Relaxed structures: CoIr2PdGe4

Superlattices of CoIr2PdGe4 and CoIr2PdSi4 were built with (010) interfaces. Each has n planes of Ge and then n of Si, and n was varied. Indices refer to the conventional cell of the ordered crystal (Pm). Each stands free: its atoms and lattice relaxed, so the two kinds of layer share one in-plane lattice. The two pure crystals are given unstrained, in the same structure.

CoIr2PdGe4 (Pm), relaxed in r2SCAN (VASP):
{"group": "Pm", "cell": {"a": 5.518, "b": 3.495, "c": 6.256, "beta": 90.38}, "sites": [["Co", "1a", 0.5008, 0, 0.2904], ["Ge", "1a", 0.2054, 0, 0.5667], ["Ge", "1a", 0.6776, 0, 0.9346], ["Ge", "1b", 0.3223, 0.5, 0.0871], ["Ge", "1b", 0.7926, 0.5, 0.4115], ["Ir", "1a", 0.0024, 0, 0.2096], ["Ir", "1b", 0.4988, 0.5, 0.6965], ["Pd", "1b", 0.0002, 0.5, 0.8036]]}

CoIr2PdSi2Ge2 (Pm), 1 + 1 superlattice, relaxed in PBEsol (VASP):
{"group": "Pm", "cell": {"a": 5.444, "b": 3.381, "c": 6.187, "beta": 90.16}, "sites": [["Co", "1a", 0.4986, 0, 0.2901], ["Ge", "1a", 0.3267, 0, 0.937], ["Ge", "1a", 0.8041, 0, 0.5657], ["Ir", "1a", 0.9965, 0, 0.2085], ["Ir", "1b", 0.4971, 0.5, 0.6895], ["Pd", "1b", 0.9957, 0.5, 0.8122], ["Si", "1b", 0.2063, 0.5, 0.4106], ["Si", "1b", 0.6751, 0.5, 0.0864]]}

CoIr2PdSi2Ge2 (P1), 2 + 2 superlattice, relaxed in PBEsol (VASP):
16
Lattice="0.0324 -5.4426 0.0062 -6.1626 0.002 0.003 0.0034 0.0079 -6.7682" pbc="T T T"
Ir -4.871 -5.413 -6.609
Co -4.335 -2.691 -6.604
Si -5.694 -3.647 -5.054
Si -3.511 -1.08 -5.068
Pd -1.222 -0.011 -4.988
Ir -1.864 -2.744 -4.907
Ir -4.863 -5.403 -3.51
Co -4.326 -2.691 -3.502
Si -2.716 -4.4 -3.383
Si -0.287 -1.776 -3.395
Ir -1.863 -2.725 -1.873
Pd -1.157 -5.437 -1.807
Ge -5.523 -3.686 -1.676
Ge -3.676 -1.12 -1.676
Ge -2.608 -4.306 -0.011
Ge -0.466 -1.774 -0.004

CoIr2PdSi4 (Pm), relaxed in PBEsol (VASP):
{"group": "Pm", "cell": {"a": 5.389, "b": 3.308, "c": 6.092, "beta": 90.51}, "sites": [["Co", "1a", 0.5032, 0, 0.2937], ["Ir", "1a", 0.0039, 0, 0.2044], ["Ir", "1b", 0.4976, 0.5, 0.6937], ["Pd", "1b", 0.9992, 0.5, 0.8037], ["Si", "1a", 0.1954, 0, 0.5613], ["Si", "1a", 0.6683, 0, 0.9415], ["Si", "1b", 0.3307, 0.5, 0.0832], ["Si", "1b", 0.8016, 0.5, 0.4184]]}
